Relaxed structures: InCuAl2O4

A uniaxial stress strained InCuAl2O4 along [11-20]. Positive strain is tensile. The atoms and the rest of the lattice relaxed, so that the only stress is the imposed one.

InCuAl2O4 (P-6m2), relaxed in PBEsol (VASP):
{"group": "P-6m2", "cell": {"a": 2.88, "c": 12.076}, "sites": [["Al", "2i", "2/3", "1/3", 0.2327], ["Cu", "1a", 0, 0, 0], ["In", "1d", "1/3", "2/3", 0.5], ["O", "2g", 0, 0, 0.1535], ["O", "2h", "1/3", "2/3", 0.3129]]}

InCuAl2O4 (P-6m2), relaxed in WC (SIESTA):
{"group": "P-6m2", "cell": {"a": 2.886, "c": 12.127}, "sites": [["Al", "2i", "2/3", "1/3", 0.2325], ["Cu", "1a", 0, 0, 0], ["In", "1d", "1/3", "2/3", 0.5], ["O", "2g", 0, 0, 0.1532], ["O", "2h", "1/3", "2/3", 0.3128]]}

InCuAl2O4 (P-6m2), -0.75% uniaxial strain along [11-20], relaxed in PBEsol (VASP):
{"group": "Amm2", "cell": {"a": 12.085, "b": 2.859, "c": 4.999}, "sites": [["Al", "4c", 0.2328, 0, 0.9999], ["Cu", "2a", 0, 0, 0.6662], ["In", "2b", 0.5, 0, 0.3342], ["O", "4c", 0.1534, 0, 0.6666], ["O", "4c", 0.3131, 0, 0.3333]]}

InCuAl2O4 (P-6m2), -0.75% uniaxial strain along [11-20], relaxed in r2SCAN (VASP):
{"group": "Amm2", "cell": {"a": 12.108, "b": 2.853, "c": 4.99}, "sites": [["Al", "4c", 0.2329, 0, 0.9999], ["Cu", "2a", 0, 0, 0.6662], ["In", "2b", 0.5, 0, 0.3342], ["O", "4c", 0.154, 0, 0.6665], ["O", "4c", 0.3128, 0, 0.3334]]}

InCuAl2O4 (P-6m2), -1.5% uniaxial strain along [11-20], relaxed in PBEsol (VASP):
{"group": "Amm2", "cell": {"a": 12.094, "b": 2.837, "c": 5.008}, "sites": [["Al", "4c", 0.2328, 0, 0.9998], ["Cu", "2a", 0, 0, 0.6658], ["In", "2b", 0.5, 0, 0.335], ["O", "4c", 0.1533, 0, 0.6665], ["O", "4c", 0.3132, 0, 0.3333]]}

InCuAl2O4 (P-6m2), -1.5% uniaxial strain along [11-20], relaxed in r2SCAN (VASP):
{"group": "Amm2", "cell": {"a": 12.116, "b": 2.832, "c": 4.999}, "sites": [["Al", "4c", 0.233, 0, 0.9998], ["Cu", "2a", 0, 0, 0.6658], ["In", "2b", 0.5, 0, 0.3349], ["O", "4c", 0.1539, 0, 0.6664], ["O", "4c", 0.313, 0, 0.3335]]}

InCuAl2O4 (P-6m2), -2.25% uniaxial strain along [11-20], relaxed in PBEsol (VASP):
{"group": "Amm2", "cell": {"a": 12.104, "b": 2.816, "c": 5.018}, "sites": [["Al", "4c", 0.2329, 0, 0.9997], ["Cu", "2a", 0, 0, 0.6655], ["In", "2b", 0.5, 0, 0.3357], ["O", "4c", 0.1532, 0, 0.6665], ["O", "4c", 0.3134, 0, 0.3332]]}

InCuAl2O4 (P-6m2), -2.25% uniaxial strain along [11-20], relaxed in r2SCAN (VASP):
{"group": "Amm2", "cell": {"a": 12.125, "b": 2.81, "c": 5.009}, "sites": [["Al", "4c", 0.233, 0, 0.9997], ["Cu", "2a", 0, 0, 0.6654], ["In", "2b", 0.5, 0, 0.3355], ["O", "4c", 0.1539, 0, 0.6663], ["O", "4c", 0.3131, 0, 0.3335]]}

InCuAl2O4 (P-6m2), -2.25% uniaxial strain along [11-20], relaxed in WC (SIESTA):
{"group": "Amm2", "cell": {"a": 12.154, "b": 2.821, "c": 5.028}, "sites": [["Al", "4c", 0.2326, 0, 0.9996], ["Cu", "2a", 0, 0, 0.6656], ["In", "2b", 0.5, 0, 0.3359], ["O", "4c", 0.1529, 0, 0.6667], ["O", "4c", 0.3133, 0, 0.333]]}

InCuAl2O4 (P-6m2), -2.25% uniaxial strain along [11-20], other dimensions held, relaxed in PBEsol (VASP):
{"group": "Amm2", "cell": {"a": 12.076, "b": 2.816, "c": 4.989}, "sites": [["Al", "4c", 0.233, 0, 0.9997], ["Cu", "2a", 0, 0, 0.6658], ["In", "2b", 0.5, 0, 0.3351], ["O", "4c", 0.1532, 0, 0.6667], ["O", "4c", 0.3136, 0, 0.3331]]}

InCuAl2O4 (P-6m2), -2.25% uniaxial strain along [11-20], other dimensions held, relaxed in r2SCAN (VASP):
{"group": "Amm2", "cell": {"a": 12.099, "b": 2.81, "c": 4.979}, "sites": [["Al", "4c", 0.2331, 0, 0.9997], ["Cu", "2a", 0, 0, 0.6658], ["In", "2b", 0.5, 0, 0.335], ["O", "4c", 0.1538, 0, 0.6665], ["O", "4c", 0.3134, 0, 0.3334]]}
